Relaxed structures: Mn2PtNi9

One point defect at a time was put into Mn2PtNi9: Ni vacancy (site 4 of 4); N interstitial; C interstitial. The perfect cell has 24 atoms. Its lattice was held, and the atoms relaxed.

A neutral Ni vacancy (site 4 of 4) in Mn2PtNi9 (Cmmm), 24-atom cell, spin-polarized, relaxed in PBEsol:
{"group": "C2/m", "cell": {"a": 10.019, "b": 7.072, "c": 7.929, "beta": 108.41}, "sites": [["Mn", "4i", 0.081, 0, 0.3228], ["Mn", "4i", 0.0839, 0.5, 0.3372], ["Ni", "2b", 0, 0.5, 0], ["Ni", "4f", 0.25, 0.25, 0.5], ["Ni", "4h", 0, 0.2485, 0.5], ["Ni", "4i", 0.1644, 0, 0.6614], ["Ni", "4i", 0.1673, 0.5, 0.6648], ["Ni", "8j", 0.0808, 0.2544, 0.8288], ["Ni", "8j", 0.1664, 0.2546, 0.1713], ["Pt", "4i", 0.2401, 0, 0.9991]]}

A neutral N interstitial in Mn2PtNi9 (Cmmm), 24-atom cell, spin-polarized, relaxed in PBEsol:
25
Lattice="5.0093 0 3.5358 -5.0093 0 3.5358 2.5046 -7.5235 0" pbc="T T T"
Pt -0.001 -0.014 0.067
Ni 1.287 -6.289 1.839
Ni 3.781 -6.23 1.839
N -0.001 -5 1.839
Ni 3.759 -3.758 1.839
Ni -1.305 -3.693 1.839
Ni 1.307 -3.698 1.839
Ni -1.281 -1.294 1.839
Ni 1.271 -1.287 1.839
Mn 5.009 -4.998 3.526
Ni -2.504 -4.978 3.606
Ni 2.505 -4.978 3.607
Mn -2.504 -2.509 3.611
Ni 0.001 -2.526 3.635
Mn 2.505 -2.509 3.602
Ni 5.01 -2.526 3.578
Ni -2.505 -0.027 3.632
Pt -0.001 -0.014 3.61
Ni 2.504 -0.027 3.581
Mn 0 -4.998 3.687
Ni 3.726 -6.289 5.374
Ni 1.225 -6.227 5.374
Ni 1.251 -3.755 5.374
Ni -1.276 -1.3 5.374
Ni 1.284 -1.309 5.374

A neutral C interstitial in Mn2PtNi9 (Cmmm), 24-atom cell, spin-polarized, relaxed in PBEsol:
25
Lattice="5.0093 0 3.5358 -5.0093 0 3.5358 2.5046 -7.5235 0" pbc="T T T"
Ni 1.294 -6.292 1.697
Ni 3.917 -6.293 1.697
C 2.605 -4.995 1.697
Ni -1.145 -3.751 1.697
Ni 1.306 -3.705 1.697
Ni -1.154 -1.3 1.697
Ni 1.369 -1.291 1.697
Ni -2.404 -4.98 3.386
Mn -2.404 -2.481 3.433
Mn 0.1 -5.007 3.465
Ni 2.605 -4.98 3.544
Mn 5.109 -5.007 3.465
Ni 0.101 -2.54 3.467
Mn 2.606 -2.481 3.497
Ni 5.11 -2.54 3.463
Ni -2.405 -0.007 3.463
Pt 0.1 -0.033 3.497
Ni 2.605 -0.007 3.468
Ni 1.327 -6.232 5.233
Ni 3.881 -6.23 5.233
Ni 1.347 -3.751 5.233
Ni -1.107 -3.705 5.233
Ni -1.199 -1.291 5.233
Ni 1.382 -1.301 5.233
Pt 0.1 -0.033 6.969
